Relaxed structures: MgLu2CoO6

In MgLu2CoO6, every Co atom was replaced by Rh or Ir. Each began in the structure of MgLu2CoO6, and the atoms and the lattice relaxed within its symmetry.

MgLu2CoO6 (R-3), spin-polarized, relaxed in r2SCAN (our DFT code):
{"group": "R-3", "cell": {"a": 5.372, "c": 12.58}, "sites": [["Co", "3b", 0, 0, 0.5], ["Lu", "6c", 0, 0, 0.2648], ["Mg", "3a", 0, 0, 0], ["O", "18f", 0.0248, 0.4159, 0.2514]]}

MgLu2CoO6 (R-3), spin-polarized, relaxed in PBEsol (our DFT code):
{"group": "R-3", "cell": {"a": 5.371, "c": 12.502}, "sites": [["Co", "3b", 0, 0, 0.5], ["Lu", "6c", 0, 0, 0.2662], ["Mg", "3a", 0, 0, 0], ["O", "18f", 0.026, 0.4155, 0.2518]]}

MgLu2CoO6 (R-3), spin-polarized, relaxed in r2SCAN+rVV10 (our DFT code):
{"group": "R-3", "cell": {"a": 5.355, "c": 12.496}, "sites": [["Co", "3b", 0, 0, 0.5], ["Lu", "6c", 0, 0, 0.2629], ["Mg", "3a", 0, 0, 0], ["O", "18f", 0.0234, 0.416, 0.2511]]}

MgLu2CoO6 (R-3), spin-polarized, relaxed in HSE06 (our DFT code):
{"group": "R-3", "cell": {"a": 5.368, "c": 12.637}, "sites": [["Co", "3b", 0, 0, 0.5], ["Lu", "6c", 0, 0, 0.2657], ["Mg", "3a", 0, 0, 0], ["O", "18f", 0.0269, 0.4182, 0.2513]]}

MgLu2CoO6 (R-3), spin-polarized, relaxed in vdW-DF (SIESTA):
{"group": "R-3", "cell": {"a": 5.5, "c": 12.862}, "sites": [["Co", "3b", 0, 0, 0.5], ["Lu", "6c", 0, 0, 0.2657], ["Mg", "3a", 0, 0, 0], ["O", "18f", 0.0244, 0.4135, 0.2518]]}

MgLu2RhO6 (R-3), spin-polarized, relaxed in PBEsol (our DFT code):
{"group": "R-3", "cell": {"a": 5.475, "c": 13.179}, "sites": [["Lu", "6c", 0, 0, 0.2768], ["Mg", "3a", 0, 0, 0], ["O", "18f", 0.0217, 0.4016, 0.2557], ["Rh", "3b", 0, 0, 0.5]]}

MgLu2RhO6 (R-3), spin-polarized, relaxed in r2SCAN+rVV10 (our DFT code):
{"group": "R-3", "cell": {"a": 5.47, "c": 13.081}, "sites": [["Lu", "6c", 0, 0, 0.2732], ["Mg", "3a", 0, 0, 0], ["O", "18f", 0.0184, 0.401, 0.2552], ["Rh", "3b", 0, 0, 0.5]]}

MgLu2RhO6 (R-3), spin-polarized, relaxed in HSE06 (our DFT code):
{"group": "R-3", "cell": {"a": 5.46, "c": 13.455}, "sites": [["Lu", "6c", 0, 0, 0.2776], ["Mg", "3a", 0, 0, 0], ["O", "18f", 0.0252, 0.4064, 0.256], ["Rh", "3b", 0, 0, 0.5]]}

MgLu2IrO6 (R-3), spin-polarized, relaxed in PBEsol (our DFT code):
{"group": "R-3", "cell": {"a": 5.489, "c": 13.33}, "sites": [["Ir", "3b", 0, 0, 0.5], ["Lu", "6c", 0, 0, 0.2787], ["Mg", "3a", 0, 0, 0], ["O", "18f", 0.0208, 0.3996, 0.2561]]}

MgLu2IrO6 (R-3), spin-polarized, relaxed in r2SCAN+rVV10 (our DFT code):
{"group": "R-3", "cell": {"a": 5.493, "c": 13.146}, "sites": [["Ir", "3b", 0, 0, 0.5], ["Lu", "6c", 0, 0, 0.2746], ["Mg", "3a", 0, 0, 0], ["O", "18f", 0.0166, 0.3979, 0.2552]]}

MgLu2IrO6 (R-3), spin-polarized, relaxed in HSE06 (our DFT code):
{"group": "R-3", "cell": {"a": 5.463, "c": 13.707}, "sites": [["Ir", "3b", 0, 0, 0.5], ["Lu", "6c", 0, 0, 0.2798], ["Mg", "3a", 0, 0, 0], ["O", "18f", 0.0253, 0.4054, 0.2571]]}

MgLu2IrO6 (R-3), spin-polarized, relaxed in vdW-DF (SIESTA):
{"group": "R-3", "cell": {"a": 5.615, "c": 13.624}, "sites": [["Ir", "3b", 0, 0, 0.5], ["Lu", "6c", 0, 0, 0.2768], ["Mg", "3a", 0, 0, 0], ["O", "18f", 0.0195, 0.3986, 0.2559]]}

MgLu2IrO6 (R-3), held on the lattice of MgLu2CoO6, spin-polarized, relaxed in r2SCAN (our DFT code):
{"group": "R-3", "cell": {"a": 5.372, "c": 12.58}, "sites": [["Ir", "3b", 0, 0, 0.5], ["Lu", "6c", 0, 0, 0.2581], ["Mg", "3a", 0, 0, 0], ["O", "18f", 0.0009, 0.3938, 0.2511]]}

MgLu2IrO6 (R-3), held on the lattice of MgLu2CoO6, spin-polarized, relaxed in PBEsol (our DFT code):
{"group": "R-3", "cell": {"a": 5.371, "c": 12.502}, "sites": [["Ir", "3b", 0, 0, 0.5], ["Lu", "6c", 0, 0, 0.2611], ["Mg", "3a", 0, 0, 0], ["O", "18f", 0.003, 0.3942, 0.2518]]}

MgLu2IrO6 (R-3), held on the lattice of MgLu2CoO6, spin-polarized, relaxed in r2SCAN+rVV10 (our DFT code):
{"group": "R-3", "cell": {"a": 5.355, "c": 12.496}, "sites": [["Ir", "3b", 0, 0, 0.5], ["Lu", "6c", 0, 0, 0.2456], ["Mg", "3a", 0, 0, 0], ["O", "18f", 0.0076, 0.6092, 0.7522]]}
